Li2PbMgAsPO8 (P3)

This crystal was derived from Li2BaMgP2O8 (P-3) by replacing 50% of the P by As in an ordered pattern, then replacing Ba by Pb.

Structure relaxed by PBEsol in the program VASP. Also run on that structure: the hybrid HSE06 (VASP) and mBJ (VASP). Relaxed separately: the machine-learned potential MACE-MPA-0.

Computing times, on virtual CPUs of a shared server
Method | k-points | One run
PBEsol (VASP) | 6×6×4 | 2.3 min on 2 CPUs
mBJ (VASP) | 6×6×4 | 2.8 min on 2 CPUs
HSE06 (VASP) | 3×3×2 | 4.9 min on 2 CPUs
MACE-MPA-0 | n/a | under 1 s on 1 CPU
One run is the wall time to compute the 14-atom cell from scratch, at fixed geometry with those k-points, plus any analysis of its bands, orbitals and charges, which differs between methods.

Spin-orbit coupling is left out of the properties listed below, though the crystal holds Pb. The formation energy's elemental references include orthorhombic P.

The crystal is trigonal, P3 (No. 143), with a = 5.079 Å, c = 7.038 Å. Its sites are Li 1c (2/3, 1/3, 0.237), 1b (1/3, 2/3, 0.751); O 1c (2/3, 1/3, 0.506), 1b (1/3, 2/3, 0.477), 3d (0.3302, 0.2991, 0.821), 3d (0.0651, 0.3575, 0.186); Mg 1a (0, 0, 0.007); As 1c (2/3, 1/3, 0.747); P 1b (1/3, 2/3, 0.257); Pb 1a (0, 0, 0.497). Li has 4 O at 1.89 to 2.00 Å; Mg has 6 O at 2.07 to 2.10 Å; As has 4 O at 1.70 to 1.71 Å.

At 0 K, MACE-MPA-0 finds it unstable, with imaginary vibration at the zone centre (down to 55i cm⁻¹).

Band gap (eV): PBEsol gives 4.24, HSE06 gives 5.98, mBJ gives 6.01
Formation energy (eV/atom): PBEsol gives −2.114, MACE-MPA-0 gives −2.177
Volume per atom (Å³): PBEsol gives 11.23, MACE-MPA-0 gives 11.76
Harmonic-mean electron mass (m_e): PBEsol gives 0.707, mBJ gives 0.840

In PBEsol the gap is indirect; the valence edge is mainly O p.